Relaxed structures: In2O3

Hydrostatic pressure was applied to In2O3. The atoms and the lattice relaxed at each pressure.

In2O3 (C2/m), at 5 GPa, relaxed in r2SCAN (VASP):
{"group": "C2/m", "cell": {"a": 13.545, "b": 3.283, "c": 8.248, "beta": 101.21}, "sites": [["In", "4i", 0.0305, 0.5, 0.8193], ["In", "4i", 0.1349, 0, 0.488], ["In", "4i", 0.1913, 0, 0.1396], ["O", "2a", 0, 0, 0], ["O", "4i", 0.0298, 0, 0.657], ["O", "4i", 0.1268, 0.5, 0.2788], ["O", "4i", 0.1726, 0.5, 0.966], ["O", "4i", 0.2104, 0.5, 0.621]]}

In2O3 (C2/m), at 5 GPa, relaxed in PBEsol (VASP):
{"group": "C2/m", "cell": {"a": 13.472, "b": 3.287, "c": 8.25, "beta": 101.24}, "sites": [["In", "4i", 0.0302, 0.5, 0.819], ["In", "4i", 0.1351, 0, 0.4878], ["In", "4i", 0.1907, 0, 0.139], ["O", "2a", 0, 0, 0], ["O", "4i", 0.0287, 0, 0.6566], ["O", "4i", 0.1277, 0.5, 0.278], ["O", "4i", 0.1728, 0.5, 0.9654], ["O", "4i", 0.2103, 0.5, 0.6205]]}

In2O3 (C2/m), at 10 GPa, relaxed in r2SCAN (VASP):
{"group": "C2/m", "cell": {"a": 13.409, "b": 3.259, "c": 8.191, "beta": 100.96}, "sites": [["In", "4i", 0.0309, 0.5, 0.8187], ["In", "4i", 0.1351, 0, 0.4874], ["In", "4i", 0.1908, 0, 0.1393], ["O", "2a", 0, 0, 0], ["O", "4i", 0.0296, 0, 0.6563], ["O", "4i", 0.1271, 0.5, 0.2792], ["O", "4i", 0.1727, 0.5, 0.9655], ["O", "4i", 0.2102, 0.5, 0.6218]]}

In2O3 (C2/m), at 10 GPa, relaxed in PBEsol (VASP):
{"group": "C2/m", "cell": {"a": 13.336, "b": 3.262, "c": 8.185, "beta": 100.97}, "sites": [["In", "4i", 0.0307, 0.5, 0.8184], ["In", "4i", 0.1353, 0, 0.4873], ["In", "4i", 0.1901, 0, 0.1388], ["O", "2a", 0, 0, 0], ["O", "4i", 0.0288, 0, 0.6559], ["O", "4i", 0.1279, 0.5, 0.2789], ["O", "4i", 0.1729, 0.5, 0.9652], ["O", "4i", 0.2102, 0.5, 0.6217]]}

In2O3 (C2/m), at 15 GPa, relaxed in r2SCAN (VASP):
{"group": "C2/m", "cell": {"a": 13.287, "b": 3.237, "c": 8.138, "beta": 100.75}, "sites": [["In", "4i", 0.0313, 0.5, 0.8182], ["In", "4i", 0.1352, 0, 0.4869], ["In", "4i", 0.1903, 0, 0.1391], ["O", "2a", 0, 0, 0], ["O", "4i", 0.0294, 0, 0.6557], ["O", "4i", 0.1273, 0.5, 0.2797], ["O", "4i", 0.1728, 0.5, 0.9652], ["O", "4i", 0.2099, 0.5, 0.6227]]}

In2O3 (C2/m), at 15 GPa, relaxed in PBEsol (VASP):
{"group": "C2/m", "cell": {"a": 13.211, "b": 3.239, "c": 8.129, "beta": 100.73}, "sites": [["In", "4i", 0.0312, 0.5, 0.8178], ["In", "4i", 0.1355, 0, 0.4869], ["In", "4i", 0.1895, 0, 0.1386], ["O", "2a", 0, 0, 0], ["O", "4i", 0.0287, 0, 0.6553], ["O", "4i", 0.1281, 0.5, 0.2796], ["O", "4i", 0.173, 0.5, 0.965], ["O", "4i", 0.2099, 0.5, 0.6228]]}
